Tetragonal Pd9Au2Ag from first principles

The starting structure is a calculated one from the Alexandria database (agm005862432).

Method
We optimised the atoms and lattice with plane-wave r2SCAN in our DFT code, keeping the symmetry. We then ran the hybrid HSE06 (our DFT code) on the result. For comparison we relaxed it with PBEsol (our DFT code) and the machine-learned potential PET-OMAD-S.

Computing times, on virtual CPUs of a shared AMD EPYC server
Method | k-points | One run
r2SCAN (our DFT code) | 8×8×3 | 68 s on 2 CPUs
r2SCAN (VASP) | 8×8×3 | not given
PBEsol (our DFT code) | 8×8×3 | 55 s on 1 CPU
r2SCAN+SOC (our DFT code) | 8×8×3 | 1.9 min on 2 CPUs
HSE06 (our DFT code) | 8×8×3 | 1.8 min on 8 CPUs
PET-OMAD-S | n/a | under 1 s on 1 CPU
One run is the wall time to compute the 12-atom cell from scratch, at fixed geometry with those k-points, plus any analysis of its bands, orbitals and charges, which differs between methods.

HSE06 tends to make a metal's bands too wide and its moments too large, so a GGA is often nearer to measurement. The density of states is a broadened average over interpolated bands, and can be 20% or more from the value at the Fermi level itself.

Structure
Tetragonal, P4/mmm (No. 123), with a = 3.958 Å, c = 11.880 Å
Pd 1a (0, 0, 0), 2e (0, 1/2, 1/2), 2g (0, 0, 0.3325), 4i (0, 1/2, 0.1659)
Ag 1c (1/2, 1/2, 0)
Au 2h (1/2, 1/2, 0.3330)

Stability
At 0 K, PBEsol finds no imaginary vibration at the zone centre.

Properties
Property | Method and value
Formation energy (eV/atom) | r2SCAN gives −0.055, PBEsol gives −0.038, PET-OMAD-S gives −0.033
Bulk modulus (GPa) | PBEsol gives 191, PET-OMAD-S gives 168
Density of states within 0.4 eV of E_F (states/eV per atom) | r2SCAN gives 1.14, PBEsol gives 1.26, HSE06 gives 0.76
Shear modulus (GPa) | PBEsol gives 57, PET-OMAD-S gives 41